Crystal record: Ta2V4AsP5 (Cm)

Ta2V4AsP5 was modelled from Ta2Nb4AsP5 (Cm; itself made from NbP by substitution) by replacing Nb by V.

Structure relaxed by r2SCAN in our DFT code. Relaxed separately: PBEsol (our DFT code) and the machine-learned potential SevenNet-0.

Computing times, on virtual CPUs of a shared Intel Xeon server
Method | k-points | One run
r2SCAN (our DFT code) | 10×10×3 | 2.9 min on 2 CPUs
r2SCAN (GPAW) | 10×10×3 | not given
PBEsol (our DFT code) | 10×10×3 | 3 min on 1 CPU
HSE06 (our DFT code) | 10×10×3 | 1.9 min on 8 CPUs
SevenNet-0 | n/a | under 1 s on 1 CPU
One run is the wall time to compute the 12-atom cell from scratch, at fixed geometry with those k-points, plus any analysis of its bands, orbitals and charges, which differs between methods.

The formation energy's elemental references include orthorhombic P.

Formation energy (eV/atom): r2SCAN gives −0.855, PBEsol gives −0.883, SevenNet-0 gives −0.737
Volume per atom (Å³): r2SCAN gives 14.38, PBEsol gives 14.06, SevenNet-0 gives 14.62
Bulk modulus (GPa): SevenNet-0 gives 156

It has no band gap in r2SCAN. It has none in HSE06 either.

At 0 K, SevenNet-0 finds no imaginary vibration in a supercell of 24 atoms.

The crystal is monoclinic (Cm). Its primitive cell in fractional coordinates:
a, b, c = 3.239, 5.961, 9.681 Å; α, β, γ = 105.73°, 90°, 105.76°
P 0.9138 0.8276 0.9626
P 0.6664 0.3329 0.0447
P 0.9174 0.8348 0.6389
P 0.9201 0.8402 0.316
P 0.6666 0.3333 0.4001
As 0.6691 0.3381 0.7225
V 0.4954 0.9908 0.8296
V 0.2533 0.5066 0.9193
V 0.4975 0.9951 0.5024
V 0.2556 0.5113 0.5824
Ta 0.5001 0.0001 0.1654
Ta 0.2489 0.4978 0.2506

Ta has 6 P at 2.49 to 2.54 Å.